Relaxed structures: Pd2GeSi

In Pd2GeSi, every Pd atom was replaced by Co, Ni, Ir or Pt. Each began in the structure of Pd2GeSi, and the atoms and the lattice relaxed within its symmetry.

Pd2GeSi (Pmn21), relaxed in PBEsol (GPAW):
{"group": "Pmn2_1", "cell": {"a": 3.499, "b": 5.66, "c": 6.149}, "sites": [["Ge", "2a", 0, 0.931, 0.4236], ["Pd", "2a", 0, 0.2651, 0.6886], ["Pd", "2a", 0, 0.7457, 0.8099], ["Si", "2a", 0, 0.4316, 0.0779]]}

Co2GeSi (Pmn21), spin-polarized, relaxed in PBEsol (GPAW):
{"group": "Pmn2_1", "cell": {"a": 2.967, "b": 5.411, "c": 5.999}, "sites": [["Co", "2a", 0, 0.2631, 0.6956], ["Co", "2a", 0, 0.7446, 0.803], ["Ge", "2a", 0, 0.9425, 0.439], ["Si", "2a", 0, 0.4414, 0.0624]]}

Ni2GeSi (Pmn21), held on the lattice of Pd2GeSi, relaxed in PBEsol (GPAW):
{"group": "Pmn2_1", "cell": {"a": 3.499, "b": 5.66, "c": 6.149}, "sites": [["Ge", "2a", 0, 0.9481, 0.4209], ["Ni", "2a", 0, 0.2645, 0.6969], ["Ni", "2a", 0, 0.7294, 0.8004], ["Si", "2a", 0, 0.4473, 0.0818]]}
